Relaxed structures: Na5ClBr4

Films of Na5ClBr4 with (100) faces were cut to different thicknesses. Each has the bulk's composition, and bare surfaces. Indices refer to the conventional cell of the ordered crystal (I4/mmm). On the cubic axes of the simpler crystal in which Cl and Br aren't told apart, (100) is of the type {110}. The in-plane lattice was held at the bulk's, and all atoms relaxed.

Na5ClBr4 (I4/mmm), relaxed in PBE (Quantum ESPRESSO):
{"group": "I4/mmm", "cell": {"a": 4.232, "c": 29.868}, "sites": [["Br", "4e", 0, 0, 0.0983], ["Br", "4e", 0, 0, 0.3011], ["Cl", "2b", 0, 0, 0.5], ["Na", "2a", 0, 0, 0], ["Na", "4e", 0, 0, 0.1997], ["Na", "4e", 0, 0, 0.404]]}

The (100) surface of Na5ClBr4 (I4/mmm), 4.2 Å film, relaxed in PBE (Quantum ESPRESSO):
20
Lattice="29.8682 0 0 0 4.2321 0 0 0 15.1087" pbc="T T F"
Br 11.945 2.116 6.292
Br 17.923 2.116 6.292
Br 5.926 2.116 6.427
Br 23.942 2.116 6.427
Cl 0 2.116 6.735
Na 14.934 2.116 6.746
Na 8.951 2.116 6.832
Na 20.917 2.116 6.832
Na 2.894 2.116 6.976
Na 26.974 2.116 6.976
Na 12.04 0 8.133
Na 17.829 0 8.133
Na 5.983 0 8.276
Na 23.885 0 8.276
Na 0 0 8.363
Cl 14.934 0 8.374
Br 9.008 0 8.682
Br 20.86 0 8.682
Br 2.989 0 8.817
Br 26.879 0 8.817

The (100) surface of Na5ClBr4 (I4/mmm), 6.3 Å film, relaxed in PBE (Quantum ESPRESSO):
30
Lattice="29.8682 0 0 0 4.2321 0 0 0 17.2173" pbc="T T F"
Br 5.912 2.116 6.463
Br 11.968 2.116 6.488
Br 17.901 2.116 6.488
Br 23.956 2.116 6.463
Cl 0 2.116 6.623
Na 8.933 2.116 6.643
Na 20.935 2.116 6.643
Na 2.849 2.116 6.652
Na 27.019 2.116 6.652
Na 14.934 2.116 6.772
Na 0 0 8.609
Br 2.944 0 8.609
Na 5.938 0 8.609
Br 8.95 0 8.609
Na 12.001 0 8.609
Cl 14.934 0 8.609
Na 17.868 0 8.609
Br 20.918 0 8.609
Na 23.93 0 8.609
Br 26.924 0 8.609
Na 14.934 2.116 10.446
Cl 0 2.116 10.594
Na 2.849 2.116 10.565
Na 8.933 2.116 10.574
Na 20.935 2.116 10.574
Na 27.019 2.116 10.565
Br 11.968 2.116 10.729
Br 17.901 2.116 10.729
Br 5.912 2.116 10.754
Br 23.956 2.116 10.754

The (100) surface of Na5ClBr4 (I4/mmm), 8.4 Å film, relaxed in PBE (Quantum ESPRESSO):
40
Lattice="29.8682 0 0 0 4.2321 0 0 0 19.326" pbc="T T F"
Br 5.9 2.116 6.412
Br 11.963 2.116 6.368
Br 17.905 2.116 6.368
Br 23.968 2.116 6.412
Cl 0 2.116 6.701
Na 8.939 2.116 6.703
Na 20.929 2.116 6.703
Na 2.86 2.116 6.792
Na 14.934 2.116 6.803
Na 27.008 2.116 6.792
Na 5.956 0 8.413
Na 12.019 0 8.354
Na 17.849 0 8.354
Na 23.912 0 8.413
Na 0 0 8.525
Br 8.967 0 8.623
Cl 14.934 0 8.551
Br 20.901 0 8.623
Br 2.95 0 8.715
Br 26.918 0 8.715
Br 11.984 2.116 10.611
Br 17.884 2.116 10.611
Br 5.967 2.116 10.703
Br 23.901 2.116 10.703
Cl 0 2.116 10.775
Na 14.934 2.116 10.801
Na 8.978 2.116 10.913
Na 20.89 2.116 10.913
Na 2.915 2.116 10.972
Na 26.953 2.116 10.972
Na 0 0 12.523
Na 12.074 0 12.534
Na 17.794 0 12.534
Na 5.995 0 12.623
Cl 14.934 0 12.625
Na 23.873 0 12.623
Br 9.034 0 12.914
Br 20.834 0 12.914
Br 2.971 0 12.958
Br 26.898 0 12.958
